Relaxed structures: Nb4B2SnGe

One point defect at a time was put into Nb4B2SnGe: Ge vacancy; Sn-on-Ge antisite; O interstitial. The perfect cell has 32 atoms. Its lattice was held, and the atoms relaxed.

Nb4B2SnGe (P-6m2), relaxed in PBEsol:
{"group": "P-6m2", "cell": {"a": 3.275, "c": 13.209}, "sites": [["B", "2i", "2/3", "1/3", 0.2616], ["Ge", "1d", "1/3", "2/3", 0.5], ["Nb", "2g", 0, 0, 0.3548], ["Nb", "2h", "1/3", "2/3", 0.1695], ["Sn", "1a", 0, 0, 0]]}

A neutral Ge vacancy in Nb4B2SnGe (P-6m2), 32-atom cell, relaxed in r2SCAN:
{"group": "P-6m2", "cell": {"a": 6.627, "c": 13.19}, "sites": [["B", "2i", "2/3", "1/3", 0.2675], ["B", "6n", 0.1683, 0.3366, 0.2638], ["Ge", "3k", 0.5057, 0.0115, 0.5], ["Nb", "2g", 0, 0, 0.171], ["Nb", "2h", "1/3", "2/3", 0.3595], ["Nb", "6n", 0.0001, 0.5, 0.1718], ["Nb", "6n", 0.3274, 0.1637, 0.3548], ["Sn", "1c", "1/3", "2/3", 0], ["Sn", "3j", 0.3309, 0.1654, 0]]}

A neutral Ge vacancy in Nb4B2SnGe (P-6m2), 32-atom cell, relaxed in PBEsol:
{"group": "P-6m2", "cell": {"a": 6.549, "c": 13.209}, "sites": [["B", "2i", "2/3", "1/3", 0.2667], ["B", "6n", 0.1682, 0.3363, 0.2629], ["Ge", "3k", 0.5063, 0.0127, 0.5], ["Nb", "2g", 0, 0, 0.1703], ["Nb", "2h", "1/3", "2/3", 0.3584], ["Nb", "6n", 0.0001, 0.5, 0.171], ["Nb", "6n", 0.3269, 0.1635, 0.3544], ["Sn", "1c", "1/3", "2/3", 0], ["Sn", "3j", 0.3315, 0.1658, 0]]}

A neutral Sn-on-Ge antisite in Nb4B2SnGe (P-6m2), 32-atom cell, relaxed in r2SCAN:
{"group": "P-6m2", "cell": {"a": 6.627, "c": 13.19}, "sites": [["B", "2i", "2/3", "1/3", 0.256], ["B", "6n", 0.1675, 0.335, 0.2594], ["Ge", "3k", 0.5029, 0.0058, 0.5], ["Nb", "2g", 0, 0, 0.1683], ["Nb", "2h", "1/3", "2/3", 0.3544], ["Nb", "6n", 0.0018, 0.5009, 0.1673], ["Nb", "6n", 0.3401, 0.1701, 0.3491], ["Sn", "1b", 0, 0, 0.5], ["Sn", "1c", "1/3", "2/3", 0], ["Sn", "3j", 0.332, 0.166, 0]]}

A neutral Sn-on-Ge antisite in Nb4B2SnGe (P-6m2), 32-atom cell, relaxed in PBEsol:
{"group": "P-6m2", "cell": {"a": 6.549, "c": 13.209}, "sites": [["B", "2h", "1/3", "2/3", 0.2555], ["B", "6n", 0.3318, 0.1659, 0.2588], ["Ge", "3k", 0.1696, 0.3391, 0.5], ["Nb", "2g", 0, 0, 0.3534], ["Nb", "2i", "2/3", "1/3", 0.1675], ["Nb", "6n", 0.0063, 0.5032, 0.3484], ["Nb", "6n", 0.1658, 0.3316, 0.1666], ["Sn", "1a", 0, 0, 0], ["Sn", "1f", "2/3", "1/3", 0.5], ["Sn", "3j", 0.5006, 0.0011, 0]]}

A neutral O interstitial in Nb4B2SnGe (P-6m2), 32-atom cell, relaxed in r2SCAN:
{"group": "P3m1", "cell": {"a": 6.627, "c": 13.19}, "sites": [["B", "1c", "2/3", "1/3", 0.2705], ["B", "1c", "2/3", "1/3", 0.7297], ["B", "3d", 0.1649, 0.3298, 0.7311], ["B", "3d", 0.1661, 0.3322, 0.2645], ["Ge", "1a", 0, 0, 0.4982], ["Ge", "3d", 0.0004, 0.5002, 0.4986], ["Nb", "1a", 0, 0, 0.172], ["Nb", "1a", 0, 0, 0.8274], ["Nb", "1b", "1/3", "2/3", 0.357], ["Nb", "1b", "1/3", "2/3", 0.638], ["Nb", "3d", 0.0049, 0.5024, 0.8209], ["Nb", "3d", 0.3306, 0.1653, 0.3588], ["Nb", "3d", 0.3326, 0.1663, 0.6409], ["Nb", "3d", 0.507, 0.0139, 0.1758], ["O", "1b", "1/3", "2/3", 0.8931], ["Sn", "1b", "1/3", "2/3", 0.0405], ["Sn", "3d", 0.3377, 0.1689, 0.9987]]}

A neutral O interstitial in Nb4B2SnGe (P-6m2), 32-atom cell, relaxed in PBEsol:
{"group": "P3m1", "cell": {"a": 6.549, "c": 13.209}, "sites": [["B", "1c", "2/3", "1/3", 0.2703], ["B", "1c", "2/3", "1/3", 0.73], ["B", "3d", 0.1648, 0.3297, 0.7318], ["B", "3d", 0.1661, 0.3322, 0.2639], ["Ge", "1a", 0, 0, 0.4984], ["Ge", "3d", 0.0011, 0.5005, 0.4986], ["Nb", "1a", 0, 0, 0.1717], ["Nb", "1a", 0, 0, 0.8279], ["Nb", "1b", "1/3", "2/3", 0.3559], ["Nb", "1b", "1/3", "2/3", 0.6393], ["Nb", "3d", 0.0038, 0.5019, 0.8215], ["Nb", "3d", 0.3305, 0.1653, 0.358], ["Nb", "3d", 0.3322, 0.1661, 0.6414], ["Nb", "3d", 0.5069, 0.0139, 0.1755], ["O", "1b", "1/3", "2/3", 0.8926], ["Sn", "1b", "1/3", "2/3", 0.04], ["Sn", "3d", 0.3373, 0.1686, 0.9988]]}
